CeGd2In3 (P4/mmm)

This crystal was derived from LaY2In3 (P4/mmm) by replacing La by Ce, then replacing Y by Gd. Under PBEsol, the cell relaxed in another spin state than its last run found. The relaxed state has a net moment of 14.2 μB per cell, against 15.6, and lies 0.004 eV per cell higher.

How was it computed?
PBEsol: plane-wave DFT (VASP), gave the structure
HSE06: hybrid DFT (our DFT code), at the PBEsol geometry
PBEsol+U+SOC: plane-wave DFT (VASP; U = 6 eV on Gd f), at the PBEsol geometry

Computing times, on virtual CPUs of a shared AMD EPYC server
Method | k-points | One run
PBEsol (VASP) | 10×10×3 | not given
PBEsol+U+SOC (VASP) | 10×10×3 | not given
HSE06 (our DFT code) | 8×8×3 | 7.8 min on 8 CPUs
HISS (our DFT code) | 8×8×3 | 11 min on 8 CPUs
One run is the wall time to compute the 6-atom cell from scratch, at fixed geometry with those k-points, plus any analysis of its bands, orbitals and charges, which differs between methods.

PBEsol: Without U the 4f levels lie too near the Fermi level. HSE06: An open 4f shell can settle in one of several states, which need not be the lowest. PBEsol+U+SOC: An open 4f shell can settle in one of several states; the spins' axis needn't be the easy one; the orbital moments and any gap depend on which of an open shell's states the run finds, which needn't be the lowest. HSE06 tends to make a metal's bands too wide and its moments too large, so a GGA is often nearer to measurement. The density of states is a broadened average over interpolated bands, and can be 20% or more from the value at the Fermi level itself. The spins were started parallel, and another order may lie lower.

Where are the atoms?
The crystal is tetragonal (P4/mmm). Its primitive cell in POSCAR format:
CeGd2In3
1.0
3.3655 0 0
0 3.3655 0
0 0 13.6068
Gd In Ce
2 3 1
Direct
0 0 0.3352
0 0 0.6648
0.5 0.5 0.5
0.5 0.5 0.1694
0.5 0.5 0.8306
0 0 0

What does the calculation predict?
Method | Formation energy (eV/atom) | Spin moment per atom (μB) | Volume per atom (Å³) | Density of states at E_F (states/eV per atom)
PBEsol | −0.490 | 2.59 | 25.69 | 1.54
HSE06 | n/a | 2.78 | n/a | 0.54
PBEsol+U+SOC | n/a | 2.62 | n/a | 1.41

It has no band gap in PBEsol. It has none in HSE06 or HISS either. The machine-learned potential PET-OMat-S disagrees on the volume per atom, giving 27.50 Å³. r2SCAN in our DFT code has no result, as it didn't converge within the allowed steps. OFR2 in the program VASP has no result, as it failed a test of convergence.

What is known of its stability?
At 0 K, PBEsol in our DFT code finds no imaginary vibration at the zone centre.